Relaxed structures: Ge2SiN4

A uniaxial stress strained Ge2SiN4 along [010]. Positive strain is tensile. Indices refer to the conventional cell of the ordered crystal (Pm). On the hexagonal axes of the simpler crystal in which Si and Ge aren't told apart, [010] is of the type <0001>. The atoms and the rest of the lattice relaxed, so that the only stress is the imposed one.

Ge2SiN4 (Pm), relaxed in LDA (Quantum ESPRESSO):
{"group": "Pm", "cell": {"a": 7.847, "b": 3.005, "c": 7.857, "beta": 119.8}, "sites": [["Ge", "1a", 0.4097, 0, 0.2382], ["Ge", "1a", 0.7618, 0, 0.1667], ["Ge", "1b", 0.1724, 0.5, 0.4096], ["Ge", "1b", 0.2313, 0.5, 0.8258], ["N", "1a", 0.0261, 0, 0.333], ["N", "1a", 0.3047, 0, 0.9732], ["N", "1a", 0.6689, 0, 0.6969], ["N", "1a", 0.6739, 0, 0.3427], ["N", "1b", 0.3321, 0.5, 0.3052], ["N", "1b", 0.3439, 0.5, 0.6709], ["N", "1b", 0.6955, 0.5, 0.0152], ["N", "1b", 0.9602, 0.5, 0.6658], ["Si", "1a", 0.8246, 0, 0.595], ["Si", "1b", 0.5949, 0.5, 0.7619]]}

Ge2SiN4 (Pm), -1% uniaxial strain along [010], relaxed in LDA (Quantum ESPRESSO):
{"group": "Pm", "cell": {"a": 7.864, "b": 2.975, "c": 7.874, "beta": 119.82}, "sites": [["Ge", "1a", 0.4102, 0, 0.2384], ["Ge", "1a", 0.7615, 0, 0.167], ["Ge", "1b", 0.1727, 0.5, 0.4101], ["Ge", "1b", 0.2316, 0.5, 0.8254], ["N", "1a", 0.0251, 0, 0.3332], ["N", "1a", 0.3057, 0, 0.974], ["N", "1a", 0.669, 0, 0.696], ["N", "1a", 0.6738, 0, 0.3427], ["N", "1b", 0.3319, 0.5, 0.306], ["N", "1b", 0.344, 0.5, 0.6709], ["N", "1b", 0.6946, 0.5, 0.0143], ["N", "1b", 0.9611, 0.5, 0.6659], ["Si", "1a", 0.8245, 0, 0.5946], ["Si", "1b", 0.5945, 0.5, 0.7616]]}

Ge2SiN4 (Pm), +1% uniaxial strain along [010], relaxed in LDA (Quantum ESPRESSO):
{"group": "Pm", "cell": {"a": 7.83, "b": 3.035, "c": 7.84, "beta": 119.79}, "sites": [["Ge", "1a", 0.4091, 0, 0.2379], ["Ge", "1a", 0.7622, 0, 0.1665], ["Ge", "1b", 0.1721, 0.5, 0.4091], ["Ge", "1b", 0.2309, 0.5, 0.8261], ["N", "1a", 0.0272, 0, 0.333], ["N", "1a", 0.3038, 0, 0.9722], ["N", "1a", 0.669, 0, 0.6978], ["N", "1a", 0.6739, 0, 0.3426], ["N", "1b", 0.332, 0.5, 0.304], ["N", "1b", 0.3439, 0.5, 0.671], ["N", "1b", 0.6967, 0.5, 0.0162], ["N", "1b", 0.9593, 0.5, 0.6657], ["Si", "1a", 0.8246, 0, 0.5955], ["Si", "1b", 0.5953, 0.5, 0.7623]]}

Ge2SiN4 (Pm), +2% uniaxial strain along [010], relaxed in LDA (Quantum ESPRESSO):
{"group": "Pm", "cell": {"a": 7.814, "b": 3.065, "c": 7.823, "beta": 119.76}, "sites": [["Ge", "1a", 0.4086, 0, 0.2376], ["Ge", "1a", 0.7628, 0, 0.1663], ["Ge", "1b", 0.1721, 0.5, 0.4086], ["Ge", "1b", 0.2302, 0.5, 0.8264], ["N", "1a", 0.0285, 0, 0.3327], ["N", "1a", 0.3023, 0, 0.9712], ["N", "1a", 0.669, 0, 0.6988], ["N", "1a", 0.6739, 0, 0.3426], ["N", "1b", 0.3325, 0.5, 0.3034], ["N", "1b", 0.3438, 0.5, 0.6711], ["N", "1b", 0.6978, 0.5, 0.0172], ["N", "1b", 0.9582, 0.5, 0.6655], ["Si", "1a", 0.8245, 0, 0.5959], ["Si", "1b", 0.5957, 0.5, 0.7628]]}

Ge2SiN4 (Pm), +2% uniaxial strain along [010], other dimensions held, relaxed in LDA (Quantum ESPRESSO):
{"group": "Pm", "cell": {"a": 7.847, "b": 3.065, "c": 7.857, "beta": 119.81}, "sites": [["Ge", "1a", 0.4086, 0, 0.2368], ["Ge", "1a", 0.7634, 0, 0.1672], ["Ge", "1b", 0.1729, 0.5, 0.4086], ["Ge", "1b", 0.2298, 0.5, 0.8256], ["N", "1a", 0.0289, 0, 0.3331], ["N", "1a", 0.3023, 0, 0.9708], ["N", "1a", 0.6689, 0, 0.699], ["N", "1a", 0.6738, 0, 0.3426], ["N", "1b", 0.3323, 0.5, 0.3028], ["N", "1b", 0.3439, 0.5, 0.6711], ["N", "1b", 0.6977, 0.5, 0.0177], ["N", "1b", 0.9579, 0.5, 0.6655], ["Si", "1a", 0.8239, 0, 0.5958], ["Si", "1b", 0.5957, 0.5, 0.7635]]}
